Computed properties of Sc4HfN4 (R-3m)

The starting structure is a calculated one, made by putting other elements into a structure from the Materials Project or the Crystallography Open Database and relaxing it with the learned potential PET-OMat.

Structure relaxed by PBEsol in a DFT program. Relaxed separately: the machine-learned potential MACE-MPA-0 and r2SCAN.

Computing times, on virtual CPUs of a shared AMD EPYC server
Method | k-points | One run
PBEsol | 11×11×11 | 49 s on 1 CPU
r2SCAN | 11×11×11 | 50 s on 1 CPU
HSE06 | 10×10×10 | 73 s on 16 CPUs
HSE03 | 10×10×10 | 58 s on 16 CPUs
MACE-MPA-0 | n/a | under 1 s on 1 CPU
One run is the wall time to compute the 9-atom cell from scratch, at fixed geometry with those k-points, plus any analysis of its bands, orbitals and charges, which differs between methods.

The density of states is a broadened average over interpolated bands, and can be 20% or more from the value at the Fermi level itself.

Property | PBEsol | MACE-MPA-0 | r2SCAN
Formation energy (eV/atom) | −1.856 | −1.757 | −1.925
Volume per atom (Å³) | 12.66 | 13.06 | 12.94
Bulk modulus (GPa) | 164 | 168 | 164
Density of states at E_F (states/eV per atom) | 0.33 | n/a | 0.36
Shear modulus (GPa) | 102 | 105 | 100
Debye temperature from elasticity (K) | 583 | 594 | 579
Highest phonon at Γ (cm⁻¹) | 576 | 540 | 577

It has no band gap in PBEsol, and the states at the Fermi level are mainly Sc d. It has none in HSE06 or HSE03 either.

At 0 K, PBEsol finds no imaginary vibration at the zone centre.

{"space_group": "R-3m (No. 166, hexagonal axes)", "abc_angstrom": [3.179, 3.179, 39.06], "angles": [90, 90, 120], "sites": [["N", "6c", 0, 0, 0.1002], ["N", "6c", 0, 0, 0.3009], ["Sc", "6c", 0, 0, 0.2041], ["Sc", "6c", 0, 0, 0.3993], ["Hf", "3a", 0, 0, 0]]}